Relaxed structures: Mg4Zn4S5Se3

In Mg4Zn4S5Se3, every Mg atom was replaced by Be or Cd. Each began in the structure of Mg4Zn4S5Se3, and the atoms and the lattice relaxed within its symmetry.

Mg4Zn4S5Se3 (R3m), relaxed in r2SCAN:
{"group": "R3m", "cell": {"a": 3.973, "c": 78.376}, "sites": [["Mg", "3a", 0, 0, 0.1237], ["Mg", "3a", 0, 0, 0.25], ["Mg", "3a", 0, 0, 0.4153], ["Mg", "3a", 0, 0, 0.5027], ["S", "3a", 0, 0, 0.0925], ["S", "3a", 0, 0, 0.2187], ["S", "3a", 0, 0, 0.6751], ["S", "3a", 0, 0, 0.8464], ["S", "3a", 0, 0, 0.9695], ["Se", "3a", 0, 0, 0.3824], ["Se", "3a", 0, 0, 0.4699], ["Se", "3a", 0, 0, 0.5961], ["Zn", "3a", 0, 0, 0.6273], ["Zn", "3a", 0, 0, 0.7048], ["Zn", "3a", 0, 0, 0.8762], ["Zn", "3a", 0, 0, 0.9994]]}

Be4Zn4S5Se3 (R3m), relaxed in PBEsol:
{"group": "R3m", "cell": {"a": 3.68, "c": 72.616}, "sites": [["Be", "3a", 0, 0, 0.1251], ["Be", "3a", 0, 0, 0.2466], ["Be", "3a", 0, 0, 0.4212], ["Be", "3a", 0, 0, 0.4994], ["S", "3a", 0, 0, 0.0962], ["S", "3a", 0, 0, 0.2179], ["S", "3a", 0, 0, 0.6785], ["S", "3a", 0, 0, 0.841], ["S", "3a", 0, 0, 0.9684], ["Se", "3a", 0, 0, 0.3908], ["Se", "3a", 0, 0, 0.4688], ["Se", "3a", 0, 0, 0.5899], ["Zn", "3a", 0, 0, 0.0001], ["Zn", "3a", 0, 0, 0.6233], ["Zn", "3a", 0, 0, 0.71], ["Zn", "3a", 0, 0, 0.8729]]}

Cd4Zn4S5Se3 (R3m), relaxed in PBEsol:
{"group": "R3m", "cell": {"a": 4.003, "c": 79.739}, "sites": [["Cd", "3a", 0, 0, 0.123], ["Cd", "3a", 0, 0, 0.2504], ["Cd", "3a", 0, 0, 0.4131], ["Cd", "3a", 0, 0, 0.5033], ["S", "3a", 0, 0, 0.0917], ["S", "3a", 0, 0, 0.219], ["S", "3a", 0, 0, 0.6743], ["S", "3a", 0, 0, 0.8483], ["S", "3a", 0, 0, 0.9699], ["Se", "3a", 0, 0, 0.3803], ["Se", "3a", 0, 0, 0.4705], ["Se", "3a", 0, 0, 0.5979], ["Zn", "3a", 0, 0, 0.6284], ["Zn", "3a", 0, 0, 0.7034], ["Zn", "3a", 0, 0, 0.8773], ["Zn", "3a", 0, 0, 0.9991]]}

Cd4Zn4S5Se3 (R3m), held on the lattice of Mg4Zn4S5Se3, relaxed in r2SCAN:
{"group": "R3m", "cell": {"a": 3.973, "c": 78.378}, "sites": [["Cd", "3a", 0, 0, 0.1229], ["Cd", "3a", 0, 0, 0.2505], ["Cd", "3a", 0, 0, 0.4129], ["Cd", "3a", 0, 0, 0.5034], ["S", "3a", 0, 0, 0.0915], ["S", "3a", 0, 0, 0.2189], ["S", "3a", 0, 0, 0.6741], ["S", "3a", 0, 0, 0.8485], ["S", "3a", 0, 0, 0.9699], ["Se", "3a", 0, 0, 0.3799], ["Se", "3a", 0, 0, 0.4706], ["Se", "3a", 0, 0, 0.5981], ["Zn", "3a", 0, 0, 0.6287], ["Zn", "3a", 0, 0, 0.7033], ["Zn", "3a", 0, 0, 0.8776], ["Zn", "3a", 0, 0, 0.9992]]}

Cd4Zn4S5Se3 (R3m), held on the lattice of Mg4Zn4S5Se3, relaxed in PBEsol:
{"group": "R3m", "cell": {"a": 3.952, "c": 78.226}, "sites": [["Cd", "3a", 0, 0, 0.1229], ["Cd", "3a", 0, 0, 0.2504], ["Cd", "3a", 0, 0, 0.413], ["Cd", "3a", 0, 0, 0.5034], ["S", "3a", 0, 0, 0.0915], ["S", "3a", 0, 0, 0.2189], ["S", "3a", 0, 0, 0.6741], ["S", "3a", 0, 0, 0.8484], ["S", "3a", 0, 0, 0.9699], ["Se", "3a", 0, 0, 0.3801], ["Se", "3a", 0, 0, 0.4706], ["Se", "3a", 0, 0, 0.598], ["Zn", "3a", 0, 0, 0.6286], ["Zn", "3a", 0, 0, 0.7034], ["Zn", "3a", 0, 0, 0.8776], ["Zn", "3a", 0, 0, 0.9992]]}
